Relaxed structures: GaAl2N3

In GaAl2N3, one N atom in 12 (next to 4 Al) was replaced by C, S or As. All runs used one cell of 24 atoms, in which the atoms and the lattice relaxed.

GaAl2N3 (P3m1), relaxed in MS2 (GPAW):
{"group": "P3m1", "cell": {"a": 3.138, "c": 7.694}, "sites": [["Al", "1b", "1/3", "2/3", 0.6635], ["Al", "1c", "2/3", "1/3", 0.337], ["Ga", "1a", 0, 0, 0.999], ["N", "1a", 0, 0, 0.7409], ["N", "1b", "1/3", "2/3", 0.4169], ["N", "1c", "2/3", "1/3", 0.0927]]}

C substituting for N (next to 4 Al) in GaAl2N3 (P3m1), 1 in 12, spin-polarized, relaxed in PBEsol (Quantum ESPRESSO):
{"group": "P3m1", "cell": {"a": 6.272, "c": 7.71}, "sites": [["Al", "1a", 0, 0, 0.3274], ["Al", "1c", "2/3", "1/3", 0.6634], ["Al", "3d", 0.1697, 0.3395, 0.6677], ["Al", "3d", 0.5003, 0.0006, 0.3357], ["C", "1a", 0, 0, 0.5808], ["Ga", "1b", "1/3", "2/3", 0.0064], ["Ga", "3d", 0.3348, 0.1674, 0.9989], ["N", "1b", "1/3", "2/3", 0.2594], ["N", "1c", "2/3", "1/3", 0.9079], ["N", "3d", 0.1681, 0.3362, 0.9135], ["N", "3d", 0.3362, 0.1681, 0.2525], ["N", "3d", 0.5003, 0.0007, 0.5833]]}

S substituting for N (next to 4 Al) in GaAl2N3 (P3m1), 1 in 12, relaxed in PBEsol (Quantum ESPRESSO):
{"group": "P3m1", "cell": {"a": 6.363, "c": 7.789}, "sites": [["Al", "1a", 0, 0, 0.2928], ["Al", "1c", "2/3", "1/3", 0.6591], ["Al", "3d", 0.1923, 0.3845, 0.6802], ["Al", "3d", 0.5013, 0.0027, 0.3353], ["Ga", "1b", "1/3", "2/3", 0.0104], ["Ga", "3d", 0.3369, 0.1685, 0.9966], ["N", "1b", "1/3", "2/3", 0.2629], ["N", "1c", "2/3", "1/3", 0.9043], ["N", "3d", 0.1679, 0.3357, 0.9193], ["N", "3d", 0.3385, 0.1692, 0.2499], ["N", "3d", 0.5026, 0.0051, 0.581], ["S", "1a", 0, 0, 0.5837]]}

As substituting for N (next to 4 Al) in GaAl2N3 (P3m1), 1 in 12, relaxed in PBEsol (Quantum ESPRESSO):
{"group": "P3m1", "cell": {"a": 6.401, "c": 7.83}, "sites": [["Al", "1a", 0, 0, 0.2872], ["Al", "1c", "2/3", "1/3", 0.6613], ["Al", "3d", 0.186, 0.3721, 0.6796], ["Al", "3d", 0.5003, 0.0006, 0.3373], ["As", "1a", 0, 0, 0.5749], ["Ga", "1b", "1/3", "2/3", 0.02], ["Ga", "3d", 0.3404, 0.1702, 0.9935], ["N", "1b", "1/3", "2/3", 0.268], ["N", "1c", "2/3", "1/3", 0.902], ["N", "3d", 0.0002, 0.5001, 0.5856], ["N", "3d", 0.1716, 0.3431, 0.9214], ["N", "3d", 0.3423, 0.1711, 0.2447]]}

As substituting for N (next to 4 Al) in GaAl2N3 (P3m1), 1 in 12, relaxed in MS2 (GPAW):
{"group": "P3m1", "cell": {"a": 6.431, "c": 7.863}, "sites": [["Al", "1a", 0, 0, 0.2892], ["Al", "1c", "2/3", "1/3", 0.6604], ["Al", "3d", 0.1864, 0.3728, 0.6784], ["Al", "3d", 0.5003, 0.0005, 0.3379], ["As", "1a", 0, 0, 0.5765], ["Ga", "1b", "1/3", "2/3", 0.0206], ["Ga", "3d", 0.3401, 0.1701, 0.9936], ["N", "1b", "1/3", "2/3", 0.2713], ["N", "1c", "2/3", "1/3", 0.8988], ["N", "3d", 0.0003, 0.5001, 0.5851], ["N", "3d", 0.1717, 0.3434, 0.9187], ["N", "3d", 0.3419, 0.171, 0.2473]]}
